Relaxed structures: HfSe2

In HfSe2, one Se atom in 18 was replaced by S or I. All runs used one cell of 27 atoms, in which the atoms and the lattice relaxed.

S substituting for Se in HfSe2 (P-3m1), 1 in 18, relaxed in r2SCAN+D3(BJ) (our DFT code):
{"group": "R3m", "cell": {"a": 11.233, "c": 18.596}, "sites": [["Hf", "9b", 0.11, 0.2199, 0.8894], ["Hf", "9b", 0.1109, 0.5555, 0.2228], ["Hf", "9b", 0.111, 0.222, 0.2225], ["S", "3a", 0, 0, 0.9632], ["Se", "3a", 0, 0, 0.3066], ["Se", "3a", 0, 0, 0.6399], ["Se", "9b", 0.2217, 0.4434, 0.4715], ["Se", "9b", 0.2221, 0.4442, 0.8054], ["Se", "9b", 0.2222, 0.4444, 0.139], ["Se", "18c", 0.0004, 0.3326, 0.9731]]}

S substituting for Se in HfSe2 (P-3m1), 1 in 18, relaxed in rVV10 (our DFT code):
{"group": "R3m", "cell": {"a": 11.362, "c": 18.575}, "sites": [["Hf", "9b", 0.1099, 0.2198, 0.8896], ["Hf", "9b", 0.1108, 0.5554, 0.2228], ["Hf", "9b", 0.1109, 0.2219, 0.2224], ["S", "3a", 0, 0, 0.9643], ["Se", "3a", 0, 0, 0.3083], ["Se", "3a", 0, 0, 0.6417], ["Se", "9b", 0.2217, 0.4434, 0.4698], ["Se", "9b", 0.222, 0.4441, 0.8036], ["Se", "9b", 0.2222, 0.4444, 0.1373], ["Se", "18c", 0.0005, 0.3327, 0.9748]]}

S substituting for Se in HfSe2 (P-3m1), 1 in 18, relaxed in SCAN+rVV10 (VASP):
{"group": "R3m", "cell": {"a": 11.189, "c": 18.62}, "sites": [["Hf", "9b", 0.1099, 0.2198, 0.8899], ["Hf", "9b", 0.1109, 0.5554, 0.2227], ["Hf", "9b", 0.111, 0.2219, 0.2222], ["S", "3a", 0, 0, 0.9633], ["Se", "3a", 0, 0, 0.3059], ["Se", "3a", 0, 0, 0.6394], ["Se", "9b", 0.2219, 0.4438, 0.8057], ["Se", "9b", 0.2219, 0.4438, 0.4721], ["Se", "9b", 0.2222, 0.1111, 0.4725], ["Se", "18c", 0.0003, 0.3329, 0.9727]]}

I substituting for Se in HfSe2 (P-3m1), 1 in 18, relaxed in r2SCAN+D3(BJ) (our DFT code):
{"group": "R3m", "cell": {"a": 11.259, "c": 18.923}, "sites": [["Hf", "9b", 0.099, 0.5495, 0.5516], ["Hf", "9b", 0.1098, 0.5549, 0.8907], ["Hf", "9b", 0.1105, 0.221, 0.5544], ["I", "3a", 0, 0, 0.9846], ["Se", "3a", 0, 0, 0.3054], ["Se", "3a", 0, 0, 0.6376], ["Se", "9b", 0.2187, 0.1094, 0.1385], ["Se", "9b", 0.2196, 0.1098, 0.8073], ["Se", "9b", 0.2218, 0.4435, 0.1391], ["Se", "18c", 0.0003, 0.3336, 0.6379]]}

I substituting for Se in HfSe2 (P-3m1), 1 in 18, relaxed in rVV10 (our DFT code):
{"group": "R3m", "cell": {"a": 11.395, "c": 18.882}, "sites": [["Hf", "9b", 0.0985, 0.5493, 0.551], ["Hf", "9b", 0.1094, 0.5547, 0.8914], ["Hf", "9b", 0.1104, 0.2208, 0.5543], ["I", "3a", 0, 0, 0.9855], ["Se", "3a", 0, 0, 0.3075], ["Se", "3a", 0, 0, 0.6394], ["Se", "9b", 0.2182, 0.1091, 0.137], ["Se", "9b", 0.2196, 0.1098, 0.8053], ["Se", "9b", 0.2216, 0.4433, 0.1373], ["Se", "18c", 0.0007, 0.3338, 0.6398]]}

I substituting for Se in HfSe2 (P-3m1), 1 in 18, relaxed in SCAN+rVV10 (VASP):
{"group": "R3m", "cell": {"a": 11.214, "c": 18.942}, "sites": [["Hf", "9b", 0.0986, 0.5493, 0.5514], ["Hf", "9b", 0.1096, 0.5548, 0.8911], ["Hf", "9b", 0.1105, 0.2211, 0.5542], ["I", "3a", 0, 0, 0.9843], ["Se", "3a", 0, 0, 0.3052], ["Se", "3a", 0, 0, 0.6371], ["Se", "9b", 0.2185, 0.1093, 0.139], ["Se", "9b", 0.2194, 0.1097, 0.8075], ["Se", "9b", 0.2217, 0.4435, 0.1393], ["Se", "18c", 0.0004, 0.3336, 0.6376]]}
